Relaxed structures: Co3ZnC

In Co3ZnC, every Zn atom was replaced by Al or Pb. Each began in the structure of Co3ZnC, and the atoms and the lattice relaxed within its symmetry.

Co3PbC (Pm-3m), spin-polarized, relaxed in PBEsol (GPAW):
{"group": "Pm-3m", "cell": {"a": 3.85}, "sites": [["C", "1b", 0.5, 0.5, 0.5], ["Co", "3c", 0, 0.5, 0.5], ["Pb", "1a", 0, 0, 0]]}

Co3PbC (Pm-3m), spin-polarized, relaxed in r2SCAN (GPAW) (doubtful):
{"group": "Pm-3m", "cell": {"a": 3.892}, "sites": [["C", "1b", 0.5, 0.5, 0.5], ["Co", "3c", 0, 0.5, 0.5], ["Pb", "1a", 0, 0, 0]]}

Co3AlC (Pm-3m), held on the lattice of Co3ZnC, spin-polarized, relaxed in PBE (VASP):
{"group": "Pm-3m", "cell": {"a": 3.733}, "sites": [["Al", "1a", 0, 0, 0], ["C", "1b", 0.5, 0.5, 0.5], ["Co", "3c", 0, 0.5, 0.5]]}

Co3AlC (Pm-3m), held on the lattice of Co3ZnC, spin-polarized, relaxed in PBEsol (GPAW):
{"group": "Pm-3m", "cell": {"a": 3.696}, "sites": [["Al", "1a", 0, 0, 0], ["C", "1b", 0.5, 0.5, 0.5], ["Co", "3c", 0, 0.5, 0.5]]}
